Relaxed structures: MgZnO2

Shear strain was applied to MgZnO2 between [001] and [010]. The strain is the decrease of the right angle between them, in hundredths of a radian. Indices refer to the conventional cell of the ordered crystal (Pm). On the cubic axes of the simpler crystal in which Mg and Zn aren't told apart, [001] is of the type <111> and [010] is of the type <110>. Only the atoms relaxed in the strained cells.

MgZnO2 (Pm), relaxed in PBEsol (VASP):
{"group": "Pm", "cell": {"a": 5.583, "b": 3.236, "c": 7.88, "beta": 90.18}, "sites": [["Mg", "1a", 0.0005, 0, 0.9975], ["Mg", "1a", 0.332, 0, 0.6653], ["Mg", "1b", 0.4987, 0.5, 0.9988], ["O", "1a", 0.0002, 0, 0.2482], ["O", "1a", 0.3334, 0, 0.9157], ["O", "1a", 0.666, 0, 0.5848], ["O", "1b", 0.1684, 0.5, 0.5845], ["O", "1b", 0.4999, 0.5, 0.2496], ["O", "1b", 0.833, 0.5, 0.9189], ["Zn", "1a", 0.6676, 0, 0.3346], ["Zn", "1b", 0.1653, 0.5, 0.3346], ["Zn", "1b", 0.835, 0.5, 0.6674]]}

MgZnO2 (Pm), +0.75% shear strain between [001] and [010], relaxed in PBEsol (VASP):
12
Lattice="-0.0176 -0.0001 -5.5826 0.0121 3.2364 0 7.8799 0.0295 0" pbc="T T T"
Zn 5.25 1.636 -4.661
O 7.233 1.646 -4.65
O 4.596 0.02 -3.718
Zn 2.637 3.244 -3.727
O 1.964 1.628 -2.791
Mg 7.868 1.644 -2.784
O 7.21 0.027 -1.861
Mg 5.249 3.255 -1.853
Zn 2.64 1.627 -0.923
O 4.609 1.638 -0.94
O 1.956 0.011 -0.001
Mg 7.872 3.263 -0.003

MgZnO2 (Pm), +1.5% shear strain between [001] and [010], relaxed in PBEsol (VASP):
12
Lattice="-0.0176 -0.0001 -5.5826 0.0243 3.2364 0 7.8799 0.0591 0" pbc="T T T"
Zn 5.257 1.654 -4.661
O 7.239 1.674 -4.65
O 4.596 0.04 -3.718
Zn 2.649 3.252 -3.727
O 1.97 1.638 -2.791
Mg 7.874 1.67 -2.784
O 7.21 0.055 -1.861
Mg 5.261 3.273 -1.853
Zn 2.646 1.635 -0.923
O 4.615 1.658 -0.94
O 1.956 0.021 -0.001
Mg 7.885 3.29 -0.003

MgZnO2 (Pm), +2.25% shear strain between [001] and [010], relaxed in PBEsol (VASP):
12
Lattice="-0.0176 -0.0002 -5.5826 0.0364 3.2364 0 7.8799 0.0886 0" pbc="T T T"
Zn 5.263 1.672 -4.661
O 7.245 1.702 -4.65
O 4.596 0.059 -3.718
Zn 2.662 3.26 -3.727
O 1.976 1.649 -2.791
Mg 7.88 1.696 -2.784
O 7.21 0.082 -1.861
Mg 5.273 3.292 -1.853
Zn 2.652 1.644 -0.923
O 4.621 1.678 -0.94
O 1.956 0.032 -0.002
Mg 7.897 3.316 -0.003
